Crystal record: LiY3Pd2Zn2 (R-3m)

This crystal was derived from LiY3Pd2Hg2 (R-3m; itself made from LiPd2Hg by substitution) by replacing Hg by Cd, then replacing Cd by Zn.

PBE: plane-wave DFT (VASP), gave the structure
SevenNet-0: machine-learned potential, relaxed for itself

Computing times, on virtual CPUs of a shared server
Method | k-points | One run
PBE (VASP) | 9×9×9 | 2.8 min on 4 CPUs
SevenNet-0 | n/a | under 1 s on 1 CPU
One run is the wall time to compute the 8-atom cell from scratch, at fixed geometry with those k-points, plus any analysis of its bands, orbitals and charges, which differs between methods.

The cell's proportions changed by 32% as it relaxed. A machine-learned potential finds that this structure, once disturbed, distorts and gains at least 42 meV per atom. The density of states is a broadened average over interpolated bands, and can be 20% or more from the value at the Fermi level itself.

{"space_group": "R-3m (No. 166, hexagonal axes)", "abc_angstrom": [4.208, 4.208, 36.118], "angles": [90, 90, 120], "sites": [["Li", "3b", 0, 0, 0.5], ["Y", "3a", 0, 0, 0], ["Y", "6c", 0, 0, 0.4088], ["Pd", "6c", 0, 0, 0.1183], ["Zn", "6c", 0, 0, 0.1936]]}

At 0 K, SevenNet-0 finds a vibration that is very soft or unstable.

Formation energy (eV/atom): PBE gives −0.333, SevenNet-0 gives −0.423
Volume per atom (Å³): PBE gives 23.08, SevenNet-0 gives 22.38
Bulk modulus (GPa): SevenNet-0 gives 58
Density of states at E_F (states/eV per atom): PBE gives 1.05

It has no band gap in PBE.